Relaxed structures: ZrCu2In

The outermost plane of Cu on both faces of a (110) film of ZrCu2In was replaced by Co, Ag or Au. The film has 16 atoms in its cell. They relaxed, at the in-plane lattice that an earlier step gave it.

A (110) film of ZrCu2In, about 9 Å thick, relaxed in PBEsol:
16
Lattice="4.4851 0 0 0 6.3429 0 0 0 19.7277" pbc="T T F"
In 2.243 0 6.337
Zr 2.243 3.171 6.544
Cu 0 1.668 6.553
Cu 0 4.675 6.553
Cu 2.243 1.571 8.668
Cu 2.243 4.772 8.668
Zr 0 0 8.755
In 0 3.171 8.809
In 2.243 0 10.919
Zr 2.243 3.171 10.972
Cu 0 1.6 11.06
Cu 0 4.743 11.06
Zr 0 0 13.184
Cu 2.243 1.504 13.174
Cu 2.243 4.839 13.174
In 0 3.171 13.391

A (110) film of ZrCu2In, about 9 Å thick, relaxed in r2SCAN:
16
Lattice="4.4851 0 0 0 6.3429 0 0 0 19.7277" pbc="T T F"
In 2.243 0 6.289
Cu 0 1.661 6.517
Zr 2.243 3.171 6.496
Cu 0 4.682 6.517
Cu 2.243 1.57 8.644
Cu 2.243 4.772 8.644
Zr 0 0 8.752
In 0 3.171 8.792
In 2.243 0 10.935
Zr 2.243 3.171 10.976
Cu 0 1.601 11.084
Cu 0 4.742 11.084
Zr 0 0 13.232
Cu 2.243 1.511 13.211
Cu 2.243 4.832 13.211
In 0 3.171 13.439

A (110) film of ZrCu2In, about 9 Å thick, with Co for the outermost Cu, spin-polarized, relaxed in PBEsol:
16
Lattice="4.4851 0 0 0 6.3429 0 0 0 20.0532" pbc="T T F"
In 2.243 0 6.474
Zr 2.243 3.171 6.644
Co 0 1.483 6.973
Co 0 4.86 6.973
Cu 2.243 1.6 8.757
Cu 2.243 4.743 8.757
Zr 0 0 8.893
In 0 3.171 8.979
In 2.243 0 11.074
Zr 2.243 3.171 11.16
Cu 0 1.572 11.296
Cu 0 4.771 11.296
Co 2.243 1.689 13.08
Co 2.243 4.654 13.08
Zr 0 0 13.409
In 0 3.171 13.579

A (110) film of ZrCu2In, about 9 Å thick, with Co for the outermost Cu, spin-polarized, relaxed in r2SCAN (doubtful):
16
Lattice="4.4851 0 0 0 6.3429 0 0 0 20.0532" pbc="T T F"
In 2.243 0 6.377
Zr 2.243 3.171 6.593
Co 0 1.541 6.839
Co 0 4.802 6.839
Cu 2.243 1.539 8.714
Cu 2.243 4.804 8.714
Zr 0 0 8.944
In 0 3.171 8.945
In 2.243 0 11.108
Zr 2.243 3.171 11.109
Cu 0 1.632 11.339
Cu 0 4.71 11.339
Co 2.243 1.631 13.215
Co 2.243 4.712 13.215
Zr 0 0 13.46
In 0 3.171 13.676

A (110) film of ZrCu2In, about 9 Å thick, with Ag for the outermost Cu, relaxed in PBEsol:
16
Lattice="4.4851 0 0 0 6.3429 0 0 0 20.0532" pbc="T T F"
Ag 0 1.638 6.048
Ag 0 4.705 6.048
In 2.243 0 6.596
Zr 2.243 3.171 6.835
Zr 0 0 8.734
In 0 3.171 8.899
Cu 2.243 1.587 9.014
Cu 2.243 4.756 9.014
Cu 0 1.584 11.04
Cu 0 4.759 11.04
In 2.243 0 11.154
Zr 2.243 3.171 11.32
Zr 0 0 13.218
In 0 3.171 13.457
Ag 2.243 1.533 14.005
Ag 2.243 4.81 14.005

A (110) film of ZrCu2In, about 9 Å thick, with Ag for the outermost Cu, relaxed in r2SCAN:
16
Lattice="4.4851 0 0 0 6.3429 0 0 0 20.0532" pbc="T T F"
Ag 0 1.651 5.877
Ag 0 4.692 5.877
In 2.243 0 6.53
Zr 2.243 3.171 6.812
Zr 0 0 8.673
In 0 3.171 8.9
Cu 2.243 1.597 9.017
Cu 2.243 4.746 9.017
Cu 0 1.575 11.036
Cu 0 4.768 11.036
In 2.243 0 11.153
Zr 2.243 3.171 11.381
Zr 0 0 13.242
In 0 3.171 13.524
Ag 2.243 1.521 14.176
Ag 2.243 4.822 14.176

A (110) film of ZrCu2In, about 9 Å thick, with Au for the outermost Cu, relaxed in PBEsol:
16
Lattice="4.4851 0 0 0 6.3429 0 0 0 20.0532" pbc="T T F"
Au 0 1.667 6.169
Au 0 4.676 6.169
In 2.243 0 6.498
Zr 2.243 3.171 6.791
Zr 0 0 8.67
Cu 2.243 1.625 9.016
In 0 3.171 8.951
Cu 2.243 4.718 9.016
Cu 0 1.547 11.038
Cu 0 4.796 11.038
In 2.243 0 11.102
Zr 2.243 3.171 11.383
Zr 0 0 13.263
In 0 3.171 13.555
Au 2.243 1.504 13.885
Au 2.243 4.838 13.885

A (110) film of ZrCu2In, about 9 Å thick, with Au for the outermost Cu, relaxed in r2SCAN:
16
Lattice="4.4851 0 0 0 6.3429 0 0 0 20.0532" pbc="T T F"
Au 0 1.675 6.021
Au 0 4.668 6.021
In 2.243 0 6.407
Zr 2.243 3.171 6.767
Zr 0 0 8.593
Cu 2.243 1.636 9.019
In 0 3.171 8.955
Cu 2.243 4.707 9.019
Cu 0 1.535 11.034
Cu 0 4.808 11.034
In 2.243 0 11.098
Zr 2.243 3.171 11.461
Zr 0 0 13.287
In 0 3.171 13.646
Au 2.243 1.497 14.032
Au 2.243 4.846 14.032
